Relaxed structures: TaSnSe4

One point defect at a time was put into TaSnSe4: Se vacancy (next to 3 Ta); Sn interstitial; F interstitial. The perfect cell has 24 atoms. Its lattice was held, and the atoms relaxed.

A neutral Se vacancy (next to 3 Ta) in TaSnSe4 (P-3m1), 24-atom cell, relaxed in r2SCAN+D3(BJ) (VASP):
{"group": "P3m1", "cell": {"a": 7.33, "c": 12.445}, "sites": [["Se", "1a", 0, 0, 0.8675], ["Se", "1b", "1/3", "2/3", 0.1294], ["Se", "1b", "1/3", "2/3", 0.6593], ["Se", "3d", 0.3222, 0.1611, 0.6098], ["Se", "3d", 0.3284, 0.1642, 0.1319], ["Se", "3d", 0.5017, 0.0035, 0.3695], ["Se", "3d", 0.5031, 0.0062, 0.871], ["Sn", "1c", "2/3", "1/3", 0.0058], ["Sn", "3d", 0.1664, 0.3329, 0.999], ["Ta", "1c", "2/3", "1/3", 0.5062], ["Ta", "3d", 0.2045, 0.409, 0.5061]]}

A neutral Sn interstitial in TaSnSe4 (P-3m1), 24-atom cell, relaxed in r2SCAN+D3(BJ) (VASP):
25
Lattice="3.6651 -6.3482 0 3.6651 6.3482 0 0 0 12.4451" pbc="T T T"
Se 3.692 -2.135 1.477
Se 1.927 0.916 1.488
Se 5.553 1.023 1.487
Se 3.833 4.217 1.488
Sn 2.013 3.067 3.311
Se 1.76 -1.019 4.606
Se 3.569 -4.266 4.861
Se 5.476 -0.962 4.861
Se 3.6 2.151 5.211
Ta 2.02 -2.844 6.408
Ta 3.471 -0.332 6.408
Ta 5.087 -2.94 6.491
Ta 0.232 -0.137 6.473
Se 5.504 1.051 7.648
Se 1.81 1.124 7.908
Se 3.594 4.214 7.908
Se 3.551 -2.053 8.273
Se 3.739 2.07 10.631
Se 3.736 -4.288 10.653
Se 1.832 -1.06 10.677
Se 5.579 -1.096 10.653
Sn 1.912 -3.234 12.23
Sn 3.754 -0.044 12.23
Sn 1.915 3.124 12.245
Sn 0.021 -0.015 12.283

A neutral Sn interstitial in TaSnSe4 (P-3m1), 24-atom cell, relaxed in PBE+D3(BJ) (VASP):
25
Lattice="3.6481 -6.3187 0 3.6481 6.3187 0 0 0 12.1498" pbc="T T T"
Se 3.653 -2.112 1.521
Se 1.933 0.862 1.543
Se 5.508 1.029 1.542
Se 3.865 4.209 1.543
Sn 1.984 3.064 3.189
Se 1.766 -1.023 4.439
Se 3.516 -4.264 4.698
Se 5.448 -0.917 4.698
Se 3.606 2.128 5.071
Ta 5.083 -2.938 6.33
Ta 1.993 -2.833 6.264
Ta 3.448 -0.313 6.264
Ta 0.229 -0.135 6.296
Se 5.467 1.053 7.512
Se 1.804 1.127 7.773
Se 3.571 4.189 7.773
Se 3.548 -2.051 8.127
Se 3.718 -4.286 10.327
Se 5.568 -1.081 10.327
Se 3.731 2.055 10.287
Se 1.803 -1.044 10.368
Sn 1.906 -3.228 11.92
Sn 3.746 -0.041 11.92
Sn 1.914 3.105 11.932
Sn 0.004 -0.005 12.022

A neutral F interstitial in TaSnSe4 (P-3m1), 24-atom cell, relaxed in r2SCAN+D3(BJ) (VASP):
{"group": "P3m1", "cell": {"a": 7.33, "c": 12.445}, "sites": [["F", "1c", "2/3", "1/3", 0.299], ["Se", "1a", 0, 0, 0.3838], ["Se", "1a", 0, 0, 0.862], ["Se", "1b", "1/3", "2/3", 0.1245], ["Se", "1b", "1/3", "2/3", 0.636], ["Se", "3d", 0.041, 0.5205, 0.379], ["Se", "3d", 0.3279, 0.1639, 0.1269], ["Se", "3d", 0.3589, 0.1795, 0.6186], ["Se", "3d", 0.5022, 0.0044, 0.8666], ["Sn", "1c", "2/3", "1/3", 0.0015], ["Sn", "3d", 0.1661, 0.3322, 0.9945], ["Ta", "1c", "2/3", "1/3", 0.46], ["Ta", "3d", 0.1657, 0.3313, 0.5098]]}

A neutral F interstitial in TaSnSe4 (P-3m1), 24-atom cell, relaxed in PBE+D3(BJ) (VASP):
{"group": "P3m1", "cell": {"a": 7.296, "c": 12.15}, "sites": [["F", "1c", "2/3", "1/3", 0.2969], ["Se", "1a", 0, 0, 0.3782], ["Se", "1a", 0, 0, 0.8548], ["Se", "1b", "1/3", "2/3", 0.129], ["Se", "1b", "1/3", "2/3", 0.6404], ["Se", "3d", 0.0412, 0.5206, 0.3751], ["Se", "3d", 0.325, 0.1625, 0.1319], ["Se", "3d", 0.357, 0.1785, 0.625], ["Se", "3d", 0.5033, 0.0065, 0.8607], ["Sn", "1c", "2/3", "1/3", 0.0033], ["Sn", "3d", 0.166, 0.3321, 0.993], ["Ta", "1c", "2/3", "1/3", 0.4649], ["Ta", "3d", 0.1653, 0.3307, 0.5096]]}
